Relaxed structures: AgGaTe2

One point defect at a time was put into AgGaTe2: Ag vacancy; Ga interstitial. The perfect cell has 32 atoms. Its lattice was held, and the atoms relaxed.

A neutral Ag vacancy in AgGaTe2 (P-4m2), 32-atom cell, relaxed in r2SCAN (our DFT code):
{"group": "I-42m", "cell": {"a": 12.257, "c": 13.089}, "sites": [["Ag", "2b", 0, 0, 0.5], ["Ag", "4c", 0, 0.5, 0], ["Ag", "8i", 0.2421, 0.2421, 0.0063], ["Ga", "16j", 0.0032, 0.2473, 0.2493], ["Te", "8i", 0.1126, 0.1126, 0.128], ["Te", "8i", 0.1272, 0.1272, 0.6293], ["Te", "16j", 0.1252, 0.3728, 0.8687]]}

A neutral Ag vacancy in AgGaTe2 (P-4m2), 32-atom cell, relaxed in PBEsol (our DFT code):
{"group": "I-42m", "cell": {"a": 12.262, "c": 12.739}, "sites": [["Ag", "2b", 0, 0, 0.5], ["Ag", "4c", 0, 0.5, 0], ["Ag", "8i", 0.2417, 0.2417, 0.0069], ["Ga", "16j", 0.0034, 0.247, 0.2488], ["Te", "8i", 0.1108, 0.1108, 0.1235], ["Te", "8i", 0.1274, 0.1274, 0.6267], ["Te", "16j", 0.1255, 0.3727, 0.8714]]}

A neutral Ag vacancy in AgGaTe2 (P-4m2), 32-atom cell, relaxed in LDA (SIESTA):
{"group": "I-42m", "cell": {"a": 12.174, "c": 12.635}, "sites": [["Ag", "2b", 0, 0, 0.5], ["Ag", "4c", 0, 0.5, 0], ["Ag", "8i", 0.2418, 0.2418, 0.0071], ["Ga", "16j", 0.0035, 0.2464, 0.2477], ["Te", "8i", 0.1089, 0.1089, 0.12], ["Te", "8i", 0.1275, 0.1275, 0.6263], ["Te", "16j", 0.126, 0.373, 0.872]]}

A neutral Ga interstitial in AgGaTe2 (P-4m2), 32-atom cell, relaxed in r2SCAN (our DFT code):
33
Lattice="0 8.667 -6.5443 0 -8.667 -6.5443 -8.667 0 -6.5443" pbc="T T T"
Ga -6.596 -2.175 -16.384
Ga -6.572 2.231 -16.35
Te -6.62 -0.033 -14.823
Ga -4.399 2.231 -14.515
Ag -4.399 -4.274 -13.105
Ag -4.399 -0.046 -13.066
Te -4.399 -6.435 -11.398
Te -0.065 -2.101 -11.417
Te -4.399 2.233 -11.371
Te -0.059 2.234 -11.382
Te -4.399 6.611 -11.352
Te -4.399 -2.144 -11.35
Ga -2.227 -6.436 -9.805
Ga -6.597 -2.028 -9.839
Ga -2.201 -2.028 -9.839
Ga -6.599 2.231 -9.82
Ga -2.199 2.231 -9.82
Ga -2.203 6.492 -9.84
Te -6.621 -4.17 -8.28
Te -2.178 -4.17 -8.28
Te -6.562 0.095 -8.269
Te -2.236 0.095 -8.269
Te -6.559 4.368 -8.27
Te -2.239 4.368 -8.27
Ag -4.399 0.076 -6.565
Ag -0.038 -8.586 -6.539
Ag -0.036 -4.282 -6.543
Ag -4.399 -4.157 -6.522
Ag -0.093 0.081 -6.539
Ag -0.095 4.386 -6.543
Te -0.066 -2.101 -4.873
Te -0.073 2.234 -4.838
Te -2.178 -0.033 -1.735

A neutral Ga interstitial in AgGaTe2 (P-4m2), 32-atom cell, relaxed in PBEsol (our DFT code):
33
Lattice="0 8.6704 -6.3696 0 -8.6704 -6.3696 -8.6704 0 -6.3696" pbc="T T T"
Ga -6.597 -2.17 -15.944
Te -6.57 -4.292 -14.378
Te -6.61 -0.019 -14.402
Ga -4.401 2.233 -14.16
Ag -4.401 -4.268 -12.761
Ag -4.401 -0.018 -12.706
Te -4.401 -6.437 -11.144
Te -4.401 -2.14 -11.079
Te -0.066 -2.102 -11.141
Te -4.401 2.233 -11.063
Te -0.07 2.233 -11.117
Te -4.401 6.607 -11.079
Ga -6.58 -6.437 -9.563
Ga -2.222 -6.437 -9.563
Ga -6.597 -2.034 -9.574
Ga -2.204 -2.034 -9.574
Ga -2.205 6.5 -9.575
Ga -6.608 2.233 -9.54
Ga -2.194 2.233 -9.54
Te -6.61 -4.185 -8.033
Te -2.192 -4.185 -8.033
Te -6.57 0.088 -8.008
Te -2.232 0.088 -8.008
Te -2.232 4.378 -8.008
Ag -0.053 -8.595 -6.369
Ag -0.053 -4.279 -6.369
Ag -4.401 0.065 -6.392
Ag -0.078 0.075 -6.369
Ag -0.078 4.392 -6.369
Ag -4.401 -4.186 -6.336
Te -0.066 -2.102 -4.771
Te -0.061 2.233 -4.748
Te -2.192 -0.019 -1.663

A neutral Ga interstitial in AgGaTe2 (P-4m2), 32-atom cell, relaxed in LDA (SIESTA):
33
Lattice="0 8.6086 -6.3176 0 -8.6086 -6.3176 -8.6086 0 -6.3176" pbc="T T T"
Ga -6.551 -2.169 -15.82
Te -6.574 -0.037 -14.284
Te -6.522 -4.263 -14.241
Ga -4.369 2.218 -14.062
Ag -4.369 -4.213 -12.646
Ag -4.369 0.01 -12.626
Te -4.369 -6.39 -11.085
Te -0.065 -2.088 -11.063
Te -4.369 -2.097 -11
Te -4.369 2.218 -10.96
Te -0.071 2.216 -11.023
Te -4.369 6.533 -11.001
Ga -6.523 -6.391 -9.482
Ga -2.216 -6.391 -9.482
Ga -6.551 -2.004 -9.502
Ga -2.188 -2.004 -9.502
Ga -6.561 2.218 -9.45
Ga -2.178 2.218 -9.45
Ga -2.188 6.439 -9.503
Te -6.574 -4.136 -7.967
Te -2.165 -4.136 -7.967
Te -6.521 0.089 -7.923
Te -2.218 0.089 -7.923
Te -2.217 4.346 -7.924
Ag -0.056 -8.528 -6.313
Ag -0.056 -4.257 -6.313
Ag -4.369 -4.182 -6.307
Ag -4.369 0.041 -6.326
Ag -0.075 0.081 -6.313
Ag -0.074 4.352 -6.313
Te -0.065 -2.088 -4.745
Te -0.06 2.216 -4.706
Te -2.165 -0.037 -1.649
